Relaxed structures: TiWRu3Ni3

In TiWRu3Ni3, every Ru atom was replaced by Co, Cu or Ir. Each began in the structure of TiWRu3Ni3, and the atoms and the lattice relaxed within its symmetry.

TiWCo3Ni3 (Pmm2), held on the lattice of TiWRu3Ni3, spin-polarized, relaxed in PBE (Quantum ESPRESSO):
{"group": "Pmm2", "cell": {"a": 3.692, "b": 3.757, "c": 7.583}, "sites": [["Co", "1c", 0.5, 0, 0.7616], ["Co", "1d", 0.5, 0.5, 0.5], ["Co", "1d", 0.5, 0.5, 0.9979], ["Ni", "1b", 0, 0.5, 0.2433], ["Ni", "1b", 0, 0.5, 0.7554], ["Ni", "1c", 0.5, 0, 0.2444], ["Ti", "1a", 0, 0, 0.5032], ["W", "1a", 0, 0, 0.9943]]}
